Relaxed structures: InS

In InS, one In atom in 16 was replaced by Si, Zn or Ge. All runs used one cell of 32 atoms, in which the atoms and the lattice relaxed.

InS (Pnnm), relaxed in r2SCAN+D3(BJ)-ATM:
{"group": "Pnnm", "cell": {"a": 4.539, "b": 10.697, "c": 3.955}, "sites": [["In", "4g", 0.1232, 0.8808, 0], ["S", "4g", 0.0273, 0.3461, 0]]}

Si substituting for In in InS (Pnnm), 1 in 16, relaxed in r2SCAN:
32
Lattice="-9.3105 0.0691 0 4.6552 -0.0345 7.8601 -0.0782 10.6936 0" pbc="T T T"
In -3.987 1.247 0
Si -8.84 1.688 0
S -4.782 3.668 0
S -0.164 3.795 0
S -9.236 6.967 0
S -4.521 7.009 0
In -5.279 9.425 0
In -0.361 9.529 0
S -7.406 1.757 1.727
In -6.41 4.128 1.904
In -7.633 6.642 1.937
S -2.162 9.069 1.93
S -2.485 1.669 2.028
In -1.813 4.101 2
In -2.902 6.68 1.951
S -6.867 9.057 1.96
In 0.503 1.243 3.892
S -4.888 3.69 3.887
S 0.139 6.948 3.937
S -4.516 6.983 3.923
In -0.633 9.349 3.921
In -5.288 9.384 3.939
In -4.153 1.278 3.968
S -0.232 3.655 3.973
S 2.17 1.634 5.832
In 2.842 4.067 5.86
In -2.978 6.608 5.923
In 1.753 6.646 5.909
S -2.212 9.022 5.9
S 2.493 9.035 5.93
In -1.755 4.093 5.956
S -2.751 1.722 6.133

Si substituting for In in InS (Pnnm), 1 in 16, relaxed in PBEsol (doubtful: it relaxed to a cell whose proportions differ from the given one's by over 8%):
32
Lattice="-8.5646 0.0447 0 4.2823 -0.0223 7.8424 -0.0435 10.7526 0" pbc="T T T"
In -3.68 1.261 0
Si -8.13 1.64 0
S -4.236 3.735 0
S -0.052 3.809 0
S -0.057 6.915 0
S -4.269 6.988 0
In -4.782 9.456 0
In -0.326 9.586 0
S -6.665 1.686 1.726
In -5.915 4.125 1.906
In -6.983 6.678 1.941
In -2.602 6.716 1.944
S -6.449 9.145 1.943
S -2.121 1.607 2.025
In -1.719 4.092 2.003
S -2.113 9.17 1.964
In 0.424 1.28 3.864
S -4.333 3.776 3.88
S -4.284 6.947 3.903
S -0.002 6.925 3.939
In -4.774 9.419 3.891
In -3.858 1.302 3.979
S -0.051 3.754 3.963
In -0.492 9.397 3.951
S 2.161 1.584 5.818
In 2.564 4.069 5.84
In -1.633 4.103 5.936
In -2.701 6.655 5.902
In 1.68 6.693 5.899
S -2.167 9.122 5.899
S 2.169 9.147 5.878
S -2.382 1.664 6.116

Zn substituting for In in InS (Pnnm), 1 in 16, relaxed in r2SCAN:
32
Lattice="-9.113 0.0224 0 4.5565 -0.0112 7.9164 -0.0281 10.7148 0" pbc="T T T"
In -3.983 1.278 0
Zn -8.398 1.526 0
S -4.727 3.695 0
S -0.159 3.663 0
S -9.003 7.044 0
S -4.433 7.032 0
In -5.165 9.452 0
In -0.407 9.538 0
S -7.058 1.626 1.927
S -2.105 9.088 1.949
S -2.43 1.648 1.997
In -6.331 4.048 1.97
In -1.723 4.075 1.963
In -7.437 6.62 1.975
In -2.815 6.657 1.956
S -6.756 9.064 1.972
In 0.53 1.281 3.944
S -4.73 3.711 3.941
S -4.427 7.019 3.924
In -5.152 9.435 3.947
In -4.026 1.292 3.973
S -0.174 3.699 3.975
S 0.129 7.007 3.992
In -0.596 9.424 3.969
S 2.126 1.637 5.92
In -1.774 4.037 5.946
In -2.881 6.609 5.941
S -2.199 9.053 5.944
S -2.502 1.615 5.99
In 2.834 4.064 5.953
In 1.742 6.645 5.961
S 2.451 9.077 5.968

Zn substituting for In in InS (Pnnm), 1 in 16, relaxed in PBEsol:
32
Lattice="-8.4754 0.0011 0 4.2377 -0.0006 7.8329 -0.0011 10.7592 0" pbc="T T T"
In -3.739 1.288 0
Zn -7.823 1.437 0
S -0.005 3.688 0
S -4.242 3.759 0
S -4.24 6.984 0
S -0.031 7.071 0
In -4.72 9.457 0
In -0.361 9.664 0
S -6.415 1.573 1.907
In -5.931 4.044 1.943
In -1.644 4.056 1.936
In -6.859 6.666 1.937
In -2.546 6.691 1.939
S -2.127 1.579 1.991
S -6.375 9.149 1.962
S -2.104 9.169 1.954
In -3.795 1.306 3.946
In 0.443 1.306 3.887
S -4.26 3.778 3.903
S -0.023 3.777 3.93
S -4.239 6.962 3.898
S -0.001 6.961 3.935
In -4.699 9.436 3.912
In -0.462 9.435 3.921
S 2.11 1.579 5.842
S -2.177 1.572 5.926
In -1.694 4.043 5.89
In 2.594 4.055 5.896
In -2.621 6.665 5.896
In 1.692 6.691 5.894
S -2.137 9.149 5.871
S 2.133 9.168 5.879

Ge substituting for In in InS (Pnnm), 1 in 16, relaxed in r2SCAN:
32
Lattice="-9.2582 0.0647 0 4.6291 -0.0323 7.8849 -0.0774 10.7253 0" pbc="T T T"
In -4.001 1.278 0
Ge -8.845 1.588 0
S -4.77 3.701 0
S -0.149 3.871 0
S -9.167 6.946 0
S -4.513 7.046 0
In -0.415 9.426 0
In -5.256 9.468 0
S -7.285 1.733 1.802
In -6.388 4.118 1.93
S -2.174 9.091 1.95
S -2.466 1.692 2.005
In -1.79 4.129 1.994
In -7.56 6.657 1.966
In -2.915 6.693 1.968
S -6.838 9.082 1.968
In 0.531 1.263 3.913
S -4.844 3.709 3.912
S -4.51 7.023 3.945
S 0.119 6.99 3.94
In -5.258 9.438 3.947
In -0.629 9.405 3.938
In -4.098 1.295 3.972
S -0.215 3.676 3.973
S 2.163 1.66 5.879
In 2.839 4.097 5.891
In -2.931 6.624 5.919
In 1.714 6.66 5.916
S -2.209 9.049 5.917
S 2.455 9.059 5.935
In -1.759 4.085 5.955
S -2.656 1.7 6.083

Ge substituting for In in InS (Pnnm), 1 in 16, relaxed in PBEsol (doubtful: it relaxed to a cell whose proportions differ from the given one's by over 8%):
32
Lattice="-8.5656 0.0379 0 4.2828 -0.0189 7.8685 -0.0403 10.7597 0" pbc="T T T"
In -3.724 1.284 0
Ge -8.188 1.548 0
S -4.261 3.756 0
S -0.03 3.891 0
S -8.587 6.894 0
S -4.283 7.007 0
In -0.361 9.444 0
In -4.794 9.475 0
S -6.589 1.664 1.81
In -5.926 4.106 1.931
S -2.132 1.627 2.002
In -1.696 4.109 1.993
In -6.942 6.678 1.968
In -2.638 6.713 1.966
S -6.448 9.152 1.957
S -2.13 9.168 1.974
In 0.459 1.293 3.893
S -4.328 3.779 3.907
S -4.294 6.974 3.931
S -0.011 6.955 3.938
In -4.784 9.449 3.913
In -3.824 1.312 3.976
S -0.046 3.76 3.961
In -0.502 9.43 3.955
S 2.151 1.608 5.867
In -1.644 4.087 5.937
In 2.586 4.09 5.875
In -2.659 6.659 5.901
In 1.644 6.694 5.902
S -2.165 9.133 5.911
S 2.153 9.149 5.894
S -2.306 1.645 6.059

Ge substituting for In in InS (Pnnm), 1 in 16, relaxed in r2SCAN+D3(BJ)-ATM:
32
Lattice="-8.9648 0.0513 0 4.4824 -0.0256 7.8687 -0.0593 10.7452 0" pbc="T T T"
In -3.874 1.272 0
Ge -8.545 1.564 0
S -4.553 3.717 0
S -0.098 3.87 0
S -8.92 6.94 0
S -4.415 7.04 0
In -0.39 9.45 0
In -5.073 9.481 0
S -6.984 1.706 1.805
In -6.183 4.119 1.929
S -2.328 1.671 2.004
In -1.744 4.126 1.99
In -7.306 6.662 1.963
In -2.803 6.7 1.964
S -6.673 9.108 1.963
S -2.153 9.122 1.952
In 0.508 1.268 3.9
S -4.626 3.729 3.907
S -4.416 7.015 3.934
S 0.066 6.989 3.935
In -0.587 9.427 3.935
In -5.07 9.452 3.933
In -3.974 1.294 3.968
S -0.143 3.703 3.961
S 2.155 1.645 5.864
In -1.7 4.093 5.94
In 2.739 4.1 5.879
In -2.824 6.637 5.905
In 1.679 6.675 5.905
S -2.19 9.082 5.906
S 2.329 9.097 5.917
S -2.502 1.681 6.064
